Relaxed structures: ZnIn2GeO6

In ZnIn2GeO6, every In atom was replaced by Al or Ga. Each began in the structure of ZnIn2GeO6, and the atoms and the lattice relaxed within its symmetry.

ZnIn2GeO6 (R3), relaxed in PBEsol (VASP):
{"group": "R3", "cell": {"a": 5.287, "c": 13.925}, "sites": [["Ge", "3a", 0, 0, 0.4767], ["In", "3a", 0, 0, 0.2634], ["In", "3a", 0, 0, 0.7713], ["O", "9b", 0.0048, 0.3799, 0.2103], ["O", "9b", 0.0594, 0.6856, 0.0507], ["Zn", "3a", 0, 0, 0.9951]]}

ZnIn2GeO6 (R3), relaxed in sX-LDA (VASP):
{"group": "R3", "cell": {"a": 5.185, "c": 13.694}, "sites": [["Ge", "3a", 0, 0, 0.4765], ["In", "3a", 0, 0, 0.2641], ["In", "3a", 0, 0, 0.7706], ["O", "9b", 0.0063, 0.3806, 0.2104], ["O", "9b", 0.0609, 0.6868, 0.0519], ["Zn", "3a", 0, 0, 0.9914]]}

ZnIn2GeO6 (R3), relaxed in LDA (SIESTA):
{"group": "R3", "cell": {"a": 5.268, "c": 13.676}, "sites": [["Ge", "3a", 0, 0, 0.5215], ["In", "3a", 0, 0, 0.2332], ["In", "3a", 0, 0, 0.7387], ["O", "9b", 0.001, 0.3825, 0.7872], ["O", "9b", 0.0237, 0.7286, 0.6157], ["Zn", "3a", 0, 0, 0.0083]]}

ZnAl2GeO6 (R3), relaxed in PBEsol (VASP):
{"group": "R3", "cell": {"a": 4.896, "c": 13.254}, "sites": [["Al", "3a", 0, 0, 0.2757], ["Al", "3a", 0, 0, 0.7819], ["Ge", "3a", 0, 0, 0.479], ["O", "9b", 0.0065, 0.3213, 0.8723], ["O", "9b", 0.0237, 0.6305, 0.045], ["Zn", "3a", 0, 0, 0.0011]]}

ZnAl2GeO6 (R3), relaxed in sX-LDA (VASP):
{"group": "R3", "cell": {"a": 4.79, "c": 12.988}, "sites": [["Al", "3a", 0, 0, 0.2189], ["Al", "3a", 0, 0, 0.7238], ["Ge", "3a", 0, 0, 0.5212], ["O", "9b", 0.0175, 0.3442, 0.7939], ["O", "9b", 0.0614, 0.7042, 0.2875], ["Zn", "3a", 0, 0, 0.0026]]}

ZnAl2GeO6 (R3), relaxed in LDA (SIESTA):
{"group": "R3", "cell": {"a": 4.869, "c": 13.081}, "sites": [["Al", "3a", 0, 0, 0.2188], ["Al", "3a", 0, 0, 0.7239], ["Ge", "3a", 0, 0, 0.5191], ["O", "9b", 0.0237, 0.3471, 0.7941], ["O", "9b", 0.0602, 0.7044, 0.2896], ["Zn", "3a", 0, 0, 0.9975]]}

ZnGa2GeO6 (R3), relaxed in PBEsol (VASP):
{"group": "R3", "cell": {"a": 5.015, "c": 13.518}, "sites": [["Ga", "3a", 0, 0, 0.222], ["Ga", "3a", 0, 0, 0.7299], ["Ge", "3a", 0, 0, 0.5228], ["O", "9b", 0.0096, 0.3542, 0.7919], ["O", "9b", 0.052, 0.6845, 0.2856], ["Zn", "3a", 0, 0, 0.0032]]}

ZnGa2GeO6 (R3), relaxed in r2SCAN (VASP):
{"group": "R3", "cell": {"a": 5.007, "c": 13.527}, "sites": [["Ga", "3a", 0, 0, 0.2707], ["Ga", "3a", 0, 0, 0.7787], ["Ge", "3a", 0, 0, 0.4768], ["O", "9b", 0.0183, 0.7191, 0.3811], ["O", "9b", 0.0195, 0.3415, 0.541], ["Zn", "3a", 0, 0, 0.9969]]}

ZnGa2GeO6 (R3), relaxed in sX-LDA (VASP):
{"group": "R3", "cell": {"a": 4.915, "c": 13.289}, "sites": [["Ga", "3a", 0, 0, 0.2221], ["Ga", "3a", 0, 0, 0.7287], ["Ge", "3a", 0, 0, 0.5229], ["O", "9b", 0.0077, 0.3525, 0.792], ["O", "9b", 0.053, 0.6849, 0.2849], ["Zn", "3a", 0, 0, 0.0062]]}

ZnGa2GeO6 (R3), relaxed in LDA (SIESTA):
{"group": "R3", "cell": {"a": 5.0, "c": 13.346}, "sites": [["Ga", "3a", 0, 0, 0.2244], ["Ga", "3a", 0, 0, 0.7308], ["Ge", "3a", 0, 0, 0.5211], ["O", "9b", 0.011, 0.319, 0.124], ["O", "9b", 0.051, 0.6826, 0.2861], ["Zn", "3a", 0, 0, 0.0038]]}

ZnGa2GeO6 (R3), held on the lattice of ZnIn2GeO6, relaxed in PBEsol (VASP):
{"group": "R3", "cell": {"a": 5.287, "c": 13.925}, "sites": [["Ga", "3a", 0, 0, 0.2663], ["Ga", "3a", 0, 0, 0.7833], ["Ge", "3a", 0, 0, 0.4733], ["O", "9b", 0.0078, 0.3341, 0.5336], ["O", "9b", 0.0208, 0.7233, 0.3795], ["Zn", "3a", 0, 0, 0.027]]}

ZnGa2GeO6 (R3), held on the lattice of ZnIn2GeO6, relaxed in r2SCAN (VASP):
{"group": "R3", "cell": {"a": 5.283, "c": 13.946}, "sites": [["Ga", "3a", 0, 0, 0.2669], ["Ga", "3a", 0, 0, 0.7832], ["Ge", "3a", 0, 0, 0.4734], ["O", "9b", 0.0003, 0.3405, 0.2002], ["O", "9b", 0.0214, 0.724, 0.3799], ["Zn", "3a", 0, 0, 0.0256]]}

ZnGa2GeO6 (R3), held on the lattice of ZnIn2GeO6, relaxed in HSE06 (VASP):
{"group": "R3", "cell": {"a": 5.273, "c": 13.996}, "sites": [["Ga", "3a", 0, 0, 0.2163], ["Ga", "3a", 0, 0, 0.7333], ["Ge", "3a", 0, 0, 0.5278], ["O", "9b", 0.0053, 0.3371, 0.1356], ["O", "9b", 0.0594, 0.6903, 0.2869], ["Zn", "3a", 0, 0, 0.9655]]}

ZnGa2GeO6 (R3), held on the lattice of ZnIn2GeO6, relaxed in sX-LDA (VASP):
{"group": "R3", "cell": {"a": 5.185, "c": 13.694}, "sites": [["Ga", "3a", 0, 0, 0.2199], ["Ga", "3a", 0, 0, 0.7321], ["Ge", "3a", 0, 0, 0.5249], ["O", "9b", 0.0016, 0.3451, 0.7959], ["O", "9b", 0.0581, 0.6879, 0.2845], ["Zn", "3a", 0, 0, 0.9923]]}

ZnGa2GeO6 (R3), held on the lattice of ZnIn2GeO6, relaxed in LDA (SIESTA):
{"group": "R3", "cell": {"a": 5.268, "c": 13.676}, "sites": [["Ga", "3a", 0, 0, 0.2679], ["Ga", "3a", 0, 0, 0.7766], ["Ge", "3a", 0, 0, 0.4779], ["O", "9b", 0.0165, 0.7207, 0.3811], ["O", "9b", 0.0218, 0.3449, 0.5407], ["Zn", "3a", 0, 0, 0.0018]]}
